Crystal record: SrAuSi (P-6m2)

The starting structure is a calculated one, made by putting other elements into a structure from the Materials Project or the Crystallography Open Database and relaxing it with the learned potential PET-OMat.

How was it computed?
We optimised the atoms and lattice with plane-wave r2SCAN in our DFT code, keeping the symmetry. For comparison we relaxed it with the hybrid HSE06 (our DFT code).

Computing times, on virtual CPUs of a shared AMD EPYC server
Method | k-points | One run
r2SCAN (our DFT code) | 11×11×9 | 42 s on 1 CPU
rSCAN (VASP) | 11×11×9 | not given
HSE06 (our DFT code) | 9×9×7 | 70 s on 4 CPUs
HSEsol (our DFT code) | 9×9×7 | 50 s on 4 CPUs
RPA@r2SCAN (VASP) | n/a | not given
One run is the wall time to compute the 3-atom cell from scratch, at fixed geometry with those k-points, plus any analysis of its bands, orbitals and charges, which differs between methods. The RPA's time for a cell covers about twenty starts of its program, on the primitive cell and several k-meshes, which count as one run.

The plasma energy is the unscreened one, from the bands' slopes on the Fermi surface, which was sampled on a fine grid of its own, and not on the k-mesh. It is not the plasmon's energy, which is shifted by transitions between bands. Among metals that have been measured, Drude fits to optical data mostly come within 10% of such values for simple and noble metals. They are up to about 40% lower for transition metals and their compounds, and lower still for strongly correlated ones. The mean over directions is a root mean square, and can be far from the value in any one direction: here the values in the basal plane and along c differ by a factor of up to 2.3. Spin-orbit coupling can matter with Au: in tests on metals with 5d elements, it lowered the plasma energy by 5% typically and 17% at most. The resistivity is only the part that phonons cause in a perfect, ordered crystal, by the Boltzmann equation with harmonic phonons and no thermal expansion. In tests, half of 74 compounds measured 1.1 to 2 times r2SCAN's value, or 1.2 to 2.1 times PBEsol's, in part from their defects. A quarter measured more, carbides often several times as much, and a few about a third less than was computed. Spin-orbit coupling is left out, and can matter with Au: in tests with Ta, W, Re, Ir and Pt, leaving it out put the resistivity 4 to 36% low. The mean over directions is the inverse of the mean conductivity, and is near a polycrystal's value. HSE06 tends to make a metal's bands too wide and its moments too large, so a GGA is often nearer to measurement.

Where are the atoms?
The crystal is hexagonal (P-6m2). Its primitive cell in POSCAR format:
SrAuSi
1.0
4.2828 0 0
-2.1414 3.709 0
0 0 4.6343
Si Sr Au
1 1 1
Direct
0.6667 0.3333 0.5
0 0 0
0.3333 0.6667 0.5

What is known of its stability?
At 0 K, r2SCAN finds no imaginary vibration in a supercell of 144 atoms. The RPA's numerical error is about 5 meV per atom in a crystal with a clear gap and 15 in one without, or at times three times that, so it doesn't resolve smaller differences. In RPA@r2SCAN (VASP), at the r2SCAN geometry, this crystal's formation energy from the elements is −0.585 eV/atom.

What does the calculation predict?
Method | Formation energy (eV/atom) | Volume per atom (Å³) | Resistivity from phonons at 300 K (mean over directions), in μΩ cm | Drude plasma energy (mean over directions), in eV
r2SCAN | −0.713 | 24.54 | 22.3 | 5.00
HSE06 | −0.607 | 24.58 | n/a | n/a

It has no band gap in r2SCAN, and the states at the Fermi level are mainly Si p. It has none in HSE06 or HSEsol either.